Relaxed structures: LaAg2BiS4

In LaAg2BiS4, every Ag atom was replaced by Li, Na, Cu or Au. Each began in the structure of LaAg2BiS4, and the atoms and the lattice relaxed within its symmetry.

LaAg2BiS4 (P2/m), unstable to distortion according to a learned potential, relaxed in PBEsol (VASP):
{"group": "P2/m", "cell": {"a": 6.429, "b": 4.103, "c": 7.118, "beta": 112.7}, "sites": [["Ag", "1a", 0, 0, 0], ["Ag", "1f", 0, 0.5, 0.5], ["Bi", "1g", 0.5, 0, 0.5], ["La", "1e", 0.5, 0.5, 0], ["S", "2m", 0.2401, 0, 0.7386], ["S", "2n", 0.233, 0.5, 0.2442]]}

LaLi2BiS4 (P2/m), relaxed in r2SCAN (VASP):
{"group": "P2/m", "cell": {"a": 6.677, "b": 4.058, "c": 7.011, "beta": 110.54}, "sites": [["Bi", "1g", 0.5, 0, 0.5], ["La", "1e", 0.5, 0.5, 0], ["Li", "1a", 0, 0, 0], ["Li", "1f", 0, 0.5, 0.5], ["S", "2m", 0.2396, 0, 0.7415], ["S", "2n", 0.2383, 0.5, 0.2511]]}

LaLi2BiS4 (P2/m), relaxed in PBEsol (VASP):
{"group": "P2/m", "cell": {"a": 6.563, "b": 4.022, "c": 6.952, "beta": 110.67}, "sites": [["Bi", "1g", 0.5, 0, 0.5], ["La", "1e", 0.5, 0.5, 0], ["Li", "1a", 0, 0, 0], ["Li", "1f", 0, 0.5, 0.5], ["S", "2m", 0.2373, 0, 0.7414], ["S", "2n", 0.2352, 0.5, 0.2496]]}

LaNa2BiS4 (P2/m), relaxed in PBEsol (VASP):
{"group": "P2/m", "cell": {"a": 7.037, "b": 4.104, "c": 7.096, "beta": 109.66}, "sites": [["Bi", "1g", 0.5, 0, 0.5], ["La", "1e", 0.5, 0.5, 0], ["Na", "1a", 0, 0, 0], ["Na", "1f", 0, 0.5, 0.5], ["S", "2m", 0.2633, 0, 0.7505], ["S", "2n", 0.2622, 0.5, 0.2577]]}

LaCu2BiS4 (P2/m), unstable to distortion according to a learned potential, relaxed in PBEsol (VASP):
{"group": "P2/m", "cell": {"a": 6.402, "b": 3.851, "c": 7.147, "beta": 115.51}, "sites": [["Bi", "1g", 0.5, 0, 0.5], ["Cu", "1a", 0, 0, 0], ["Cu", "1f", 0, 0.5, 0.5], ["La", "1e", 0.5, 0.5, 0], ["S", "2m", 0.2229, 0, 0.712], ["S", "2n", 0.2091, 0.5, 0.2179]]}

LaAu2BiS4 (P2/m), unstable to distortion according to a learned potential, relaxed in PBEsol (VASP):
{"group": "P2/m", "cell": {"a": 6.593, "b": 4.024, "c": 7.252, "beta": 114.7}, "sites": [["Au", "1a", 0, 0, 0], ["Au", "1h", 0.5, 0.5, 0.5], ["Bi", "1c", 0, 0, 0.5], ["La", "1e", 0.5, 0.5, 0], ["S", "2m", 0.4628, 0, 0.711], ["S", "2n", 0.0113, 0.5, 0.7816]]}

LaNa2BiS4 (P2/m), held on the lattice of LaAg2BiS4, relaxed in r2SCAN (VASP):
{"group": "P2/m", "cell": {"a": 6.64, "b": 4.135, "c": 7.185, "beta": 112.3}, "sites": [["Bi", "1g", 0.5, 0, 0.5], ["La", "1e", 0.5, 0.5, 0], ["Na", "1a", 0, 0, 0], ["Na", "1f", 0, 0.5, 0.5], ["S", "2m", 0.2524, 0, 0.7429], ["S", "2n", 0.2501, 0.5, 0.2516]]}

LaNa2BiS4 (P2/m), held on the lattice of LaAg2BiS4, relaxed in PBEsol (VASP):
{"group": "P2/m", "cell": {"a": 6.428, "b": 4.103, "c": 7.117, "beta": 112.69}, "sites": [["Bi", "1g", 0.5, 0, 0.5], ["La", "1e", 0.5, 0.5, 0], ["Na", "1a", 0, 0, 0], ["Na", "1f", 0, 0.5, 0.5], ["S", "2m", 0.2503, 0, 0.7432], ["S", "2n", 0.2468, 0.5, 0.2505]]}
